Cubic Zr4Ni3PdSn4 from first principles

Zr4Ni3PdSn4 was modelled from ZrNiSn (F-43m) by replacing 25% of the Ni by Pd in an ordered pattern.

How was it computed?
PBE: plane-wave DFT, gave the structure
PET-OMat-S: machine-learned potential, relaxed for itself
r2SCAN: meta-GGA DFT, relaxed for itself

Computing times, on virtual CPUs of a shared Intel Xeon (Granite Rapids) server
Method | k-points | Work | Runs | Total CPU time
PBE | 5×5×5 | 5 cells of 12 atoms, relaxed, some with phonons and elastic constants | 69 | 88 min
r2SCAN | 5×5×5 | 5 cells of 12 atoms, relaxed, some with phonons and elastic constants | 64 | 1.9 h
PET-OMat-S | n/a | 5 cells of 12 atoms, relaxed, some with phonons and elastic constants | 60 | 0.4 min
This crystal was computed as one of a series. A total includes any relaxation, mostly from another method's geometry, and further runs for band edges, spin states, other properties or references, whose cells and meshes can differ.

The properties listed below are for a state with no moment on Ni.

Where are the atoms?
Cubic, P-43m (No. 215), with a = 6.214 Å
Pd 1a (0, 0, 0)
Ni 3c (0, 1/2, 1/2)
Zr 4e (0.256, 0.256, 0.744)
Sn 4e (0.253, 0.253, 0.253)

What does the calculation predict?
Property | PBE | PET-OMat-S | r2SCAN
Band gap (eV) | 0.27 | n/a | 0.36
Formation energy (eV/atom) | −0.711 | −0.702 | −0.779
Volume per atom (Å³) | 20.00 | 19.93 | 19.66
Bulk modulus (GPa) | 121 | 121 | 131
Harmonic-mean electron mass (m_e) | n/a | n/a | 0.549
Harmonic-mean hole mass (m_e) | n/a | n/a | 0.52
Shear modulus (GPa) | 68 | 66 | 75
Debye temperature from elasticity (K) | 360 | 355 | 378

The PBE gap is so narrow that the bands may be crossed or inverted.

What is known of its stability?
At 0 K, PBE finds no imaginary vibration at the zone centre. Its PBE energy of mixing from ZrNiSn and ZrPdSn in the F-43m structure is +8 meV/atom.